Relaxed structures: Si2CGe

Films of Si2CGe were cut with (100) or (110) faces. Each has the bulk's composition, and bare surfaces. Indices refer to the conventional cell of the ordered crystal (Pmn21). The in-plane lattice was held at the bulk's, and all atoms relaxed.

The (100) surface of Si2CGe (Pmn21), 8.5 Å film, relaxed in PBEsol (GPAW):
20
Lattice="7.1769 0 0 0 4.8754 0 0 0 19.7673" pbc="T T F"
Ge 4.587 0.131 5.826
Si 2.408 4.203 6.807
C 0.679 4.728 6.774
Si 6.368 3.721 6.945
Si 4.887 1.278 7.999
Ge 2.699 2.236 8.043
Si 0.666 0.981 8.233
C 6.464 2.34 8.261
Si 6.464 3.389 9.884
Si 2.35 3.852 9.884
C 0.667 4.801 9.884
Ge 4.543 4.787 9.884
Si 0.666 0.981 11.534
C 6.464 2.34 11.506
Ge 2.699 2.236 11.724
Si 4.887 1.278 11.768
Si 6.368 3.721 12.822
Si 2.408 4.203 12.961
C 0.679 4.728 12.993
Ge 4.587 0.131 13.941
